Relaxed structures: LiTlO2

In LiTlO2, every Tl atom was replaced by Al or In. Each began in the structure of LiTlO2, and the atoms and the lattice relaxed within its symmetry.

LiTlO2 (P3m1), relaxed in r2SCAN (VASP):
{"group": "P3m1", "cell": {"a": 3.351, "c": 5.302}, "sites": [["Li", "1a", 0, 0, 0.9994], ["O", "1a", 0, 0, 0.6461], ["O", "1c", "2/3", "1/3", 0.1793], ["Tl", "1b", "1/3", "2/3", 0.4387]]}

LiAlO2 (P3m1), relaxed in PBEsol (VASP):
{"group": "P3m1", "cell": {"a": 2.835, "c": 5.002}, "sites": [["Al", "1b", "1/3", "2/3", 0.4379], ["Li", "1a", 0, 0, 0.9905], ["O", "1a", 0, 0, 0.6197], ["O", "1c", "2/3", "1/3", 0.2154]]}

LiAlO2 (P3m1), relaxed in r2SCAN (VASP):
{"group": "P3m1", "cell": {"a": 2.826, "c": 4.974}, "sites": [["Al", "1b", "1/3", "2/3", 0.4381], ["Li", "1a", 0, 0, 0.9902], ["O", "1a", 0, 0, 0.6195], ["O", "1c", "2/3", "1/3", 0.2157]]}

LiInO2 (P3m1), relaxed in r2SCAN (VASP):
{"group": "P3m1", "cell": {"a": 3.227, "c": 5.227}, "sites": [["In", "1b", "1/3", "2/3", 0.4387], ["Li", "1a", 0, 0, 0.9939], ["O", "1a", 0, 0, 0.6387], ["O", "1c", "2/3", "1/3", 0.1921]]}

LiInO2 (P3m1), held on the lattice of LiTlO2, relaxed in PBEsol (VASP):
{"group": "P3m1", "cell": {"a": 3.346, "c": 5.312}, "sites": [["In", "1b", "1/3", "2/3", 0.4393], ["Li", "1a", 0, 0, 0.9925], ["O", "1a", 0, 0, 0.6307], ["O", "1c", "2/3", "1/3", 0.201]]}

LiInO2 (P3m1), held on the lattice of LiTlO2, relaxed in r2SCAN (VASP):
{"group": "P3m1", "cell": {"a": 3.351, "c": 5.302}, "sites": [["In", "1b", "1/3", "2/3", 0.4396], ["Li", "1a", 0, 0, 0.9922], ["O", "1a", 0, 0, 0.6303], ["O", "1c", "2/3", "1/3", 0.2013]]}
